Relaxed structures: SeS2

In SeS2, every Se atom was replaced by V, Nb, Ta or W. Each began in the structure of SeS2, and the atoms and the lattice relaxed within its symmetry.

SeS2 (P-3m1), unstable to distortion according to a learned potential, relaxed in rev-vdW-DF2 (VASP):
{"group": "P-3m1", "cell": {"a": 3.568, "c": 5.703}, "sites": [["S", "2d", "1/3", "2/3", 0.2601], ["Se", "1a", 0, 0, 0]]}

SeS2 (P-3m1), unstable to distortion according to a learned potential, relaxed in r2SCAN+rVV10 (VASP):
{"group": "P-3m1", "cell": {"a": 3.544, "c": 5.829}, "sites": [["S", "2d", "1/3", "2/3", 0.2515], ["Se", "1a", 0, 0, 0]]}

VS2 (P-3m1), relaxed in rev-vdW-DF2 (VASP):
{"group": "P-3m1", "cell": {"a": 3.166, "c": 5.759}, "sites": [["S", "2d", "1/3", "2/3", 0.2545], ["V", "1a", 0, 0, 0]]}

VS2 (P-3m1), relaxed in r2SCAN+rVV10 (VASP):
{"group": "P-3m1", "cell": {"a": 3.184, "c": 5.842}, "sites": [["S", "2d", "1/3", "2/3", 0.2478], ["V", "1a", 0, 0, 0]]}

TaS2 (P-3m1), relaxed in rev-vdW-DF2 (VASP):
{"group": "P-3m1", "cell": {"a": 3.35, "c": 5.894}, "sites": [["S", "2d", "1/3", "2/3", 0.262], ["Ta", "1a", 0, 0, 0]]}

WS2 (P-3m1), unstable to distortion according to a learned potential, relaxed in rev-vdW-DF2 (VASP):
{"group": "P-3m1", "cell": {"a": 3.204, "c": 6.029}, "sites": [["S", "2d", "1/3", "2/3", 0.2612], ["W", "1a", 0, 0, 0]]}

VS2 (P-3m1), held on the lattice of SeS2, spin-polarized, relaxed in rev-vdW-DF2 (VASP):
{"group": "P-3m1", "cell": {"a": 3.568, "c": 5.708}, "sites": [["S", "2d", "1/3", "2/3", 0.229], ["V", "1a", 0, 0, 0]]}

VS2 (P-3m1), held on the lattice of SeS2, spin-polarized, relaxed in r2SCAN+rVV10 (VASP):
{"group": "P-3m1", "cell": {"a": 3.543, "c": 5.831}, "sites": [["S", "2d", "1/3", "2/3", 0.2257], ["V", "1a", 0, 0, 0]]}
